Computed properties of Ca6Al2C (C2/m)

This crystal was built from Ca6Al2O (C2/m) by replacing O by C.

Structure relaxed by PBEsol in our DFT code. Also run on that structure: the hybrid HSE06 (our DFT code). Relaxed separately: the machine-learned potential MACE-MPA-0 and r2SCAN (GPAW).

Computing times, on virtual CPUs of a shared AMD EPYC server
Method | k-points | One run
PBEsol (our DFT code) | 5×5×5 | 41 s on 1 CPU
r2SCAN-L (VASP) | 5×5×5 | not given
r2SCAN (GPAW) | 5×5×5 | not given
HSE06 (our DFT code) | 5×5×5 | 66 s on 4 CPUs
HSE12s (our DFT code) | 5×5×5 | 59 s on 4 CPUs
MACE-MPA-0 | n/a | under 1 s on 1 CPU
One run is the wall time to compute the 9-atom cell from scratch, at fixed geometry with those k-points, plus any analysis of its bands, orbitals and charges, which differs between methods.

The relaxed crystal lies within 0.1 Å of the higher symmetry Fm-3m. In a test of crystals so near a higher symmetry, about one in twenty had stopped over 1 meV per atom short of its minimum. The formation energy's elemental references include diamond-cubic C. HSE06 tends to make a metal's bands too wide and its moments too large, so a GGA is often nearer to measurement. The density of states is a broadened average over interpolated bands, and can be 20% or more from the value at the Fermi level itself.

The crystal is monoclinic (C2/m). Its primitive cell in extended XYZ format, in Å:
9
Lattice="6.1446 -3.5492 0.1364 6.1446 3.5492 0.1364 -4.2269 0 5.7028" pbc="T T T"
C 0 0 0
Al -0.098 0 4.345
Al 8.16 0 1.63
Ca 1.917 0 1.442
Ca 6.145 0 4.534
Ca 2.937 -1.853 4.484
Ca 5.125 1.853 1.492
Ca 5.125 -1.853 1.492
Ca 2.937 1.853 4.484

Formation energy (eV/atom): PBEsol gives −0.013, MACE-MPA-0 gives −0.018, r2SCAN gives −0.042
Volume per atom (Å³): PBEsol gives 28.09, MACE-MPA-0 gives 29.14, r2SCAN gives 29.42
Density of states at E_F (states/eV per atom): PBEsol gives 1.19, HSE06 gives 0.89, r2SCAN gives 1.09
Highest phonon at Γ (cm⁻¹): PBEsol gives 431, MACE-MPA-0 gives 366

It has no band gap in PBEsol, and the states at the Fermi level are mainly Al p and Ca d. It has none in HSE06 or HSE12s either.

At 0 K, PBEsol finds it unstable, with imaginary vibration at the zone centre (down to 27i cm⁻¹).